Hexagonal Co2Ni2GaSb from first principles

Co2Ni2GaSb was modelled from Co2Au2InSb (P-6m2; itself made from Ni2Ge by substitution) by replacing In by Ga, then replacing Au by Ni.

How was it computed?
PBEsol: plane-wave DFT (VASP), gave the structure
MACE-MPA-0: machine-learned potential, relaxed for itself

Computing times, on virtual CPUs of a shared Intel Xeon server
Method | k-points | One run
PBEsol (VASP) | 10×10×6 | 82 s on 1 CPU
r2SCAN (VASP) | 10×10×6 | 5.1 min on 1 CPU
MACE-MPA-0 | n/a | under 1 s on 1 CPU
One run is the wall time to compute the 6-atom cell from scratch, at fixed geometry with those k-points, plus any analysis of its bands, orbitals and charges, which differs between methods.

A machine-learned potential finds that this structure, once disturbed, distorts and gains at least 33 meV per atom. The properties listed below are for a state with no moment on Co or Ni. The density of states is a broadened average over interpolated bands, and can be 20% or more from the value at the Fermi level itself.

What does the calculation predict?
Property | PBEsol | MACE-MPA-0
Formation energy (eV/atom) | −0.120 | −0.081
Volume per atom (Å³) | 12.33 | 12.81
Bulk modulus (GPa) | n/a | 173
Density of states at E_F (states/eV per atom) | 0.93 | n/a

It has no band gap in PBEsol, and the states at the Fermi level are mainly Co d and Ni d.

What is known of its stability?
At 0 K, MACE-MPA-0 finds it unstable, with imaginary vibration at the zone centre (down to 60i cm⁻¹).

Where are the atoms?
data_Co2Ni2GaSb
_symmetry_space_group_name_H-M 'P-6m2'
_symmetry_Int_Tables_number 187
_cell_length_a 4.108
_cell_length_b 4.108
_cell_length_c 5.061
_cell_angle_alpha 90
_cell_angle_beta 90
_cell_angle_gamma 120
loop_
_atom_site_label
_atom_site_fract_x
_atom_site_fract_y
_atom_site_fract_z
Co1 0.6667 0.3333 0
Co2 0.3333 0.6667 0.5
Ga1 0.3333 0.6667 0
Sb1 0.6667 0.3333 0.5
Ni1 0 0 0.2422